Relaxed structures: CsF

In CsF, a fraction x of the Cs atoms was replaced by K. Every composition used one cell of 8 atoms with 4 of these sites, and the atoms and the lattice relaxed.

Cs3KF4 (Pm-3m), relaxed in r2SCAN (our DFT code):
{"group": "Pm-3m", "cell": {"a": 5.892}, "sites": [["Cs", "3c", 0, 0.5, 0.5], ["F", "1b", 0.5, 0.5, 0.5], ["F", "3d", 0, 0, 0.5], ["K", "1a", 0, 0, 0]]}

CsKF2 (P4/mmm), relaxed in r2SCAN (our DFT code):
{"group": "P4/mmm", "cell": {"a": 4.067, "c": 5.732}, "sites": [["Cs", "1d", 0.5, 0.5, 0.5], ["F", "1b", 0, 0, 0.5], ["F", "1c", 0.5, 0.5, 0], ["K", "1a", 0, 0, 0]]}

CsKF2 (P4/mmm), relaxed in LDA (Quantum ESPRESSO):
{"group": "P4/mmm", "cell": {"a": 3.93, "c": 5.534}, "sites": [["Cs", "1d", 0.5, 0.5, 0.5], ["F", "1b", 0, 0, 0.5], ["F", "1c", 0.5, 0.5, 0], ["K", "1a", 0, 0, 0]]}

CsK3F4 (Pm-3m), relaxed in r2SCAN (our DFT code):
{"group": "Pm-3m", "cell": {"a": 5.561}, "sites": [["Cs", "1b", 0.5, 0.5, 0.5], ["F", "1a", 0, 0, 0], ["F", "3c", 0, 0.5, 0.5], ["K", "3d", 0, 0, 0.5]]}

KF (Fm-3m), relaxed in r2SCAN (our DFT code):
{"group": "Fm-3m", "cell": {"a": 5.318}, "sites": [["F", "4b", 0, 0, 0.5], ["K", "4a", 0, 0, 0]]}
